Computed properties of HfTa3C2As2 (P3m1)

HfTa3C2As2 was modelled from HfTa3C2N2 (P3m1; itself made from TaN by substitution) by replacing N by As.

Method
The geometry is from PBE (VASP, 520 eV cutoff) under symmetry constraints. Single-point runs followed with r2SCAN+rVV10 (VASP). Values from the machine-learned potential MACE-MPA-0 follow a separate relaxation.

Computing times, on virtual CPUs of a shared server
Method | k-points | One run
PBE (VASP) | 13×13×3 | 5.6 min on 1 CPU
r2SCAN+rVV10 (VASP) | 13×13×3 | 6.6 min on 4 CPUs
MACE-MPA-0 | n/a | under 1 s on 1 CPU
One run is the wall time to compute the 8-atom cell from scratch, at fixed geometry with those k-points, plus any analysis of its bands, orbitals and charges, which differs between methods.

The density of states is a broadened average over interpolated bands, and can be 20% or more from the value at the Fermi level itself. The formation energy's elemental references include diamond-cubic C.

Structure
The crystal is trigonal (P3m1). Its primitive cell in extended XYZ format, in Å:
8
Lattice="0 1.603 -2.7765 0 1.603 2.7765 13.3493 0 0" pbc="T T T"
C 5.028 1.603 -0.926
C 11.585 1.603 -0.926
As 1.749 1.603 0.926
As 8.326 1.603 0.926
Hf 13.071 0 0
Ta 3.63 0 0
Ta 6.43 0 0
Ta 10.253 0 0

Stability
At 0 K, MACE-MPA-0 finds no imaginary vibration in a supercell of 32 atoms.

Properties
Property | Method and value
Formation energy (eV/atom) | PBE gives −0.314, MACE-MPA-0 gives −0.395
Volume per atom (Å³) | PBE gives 14.85, MACE-MPA-0 gives 14.59
Bulk modulus (GPa) | MACE-MPA-0 gives 227
Density of states at E_F (states/eV per atom) | PBE gives 0.80, r2SCAN+rVV10 gives 0.73

It has no band gap in PBE.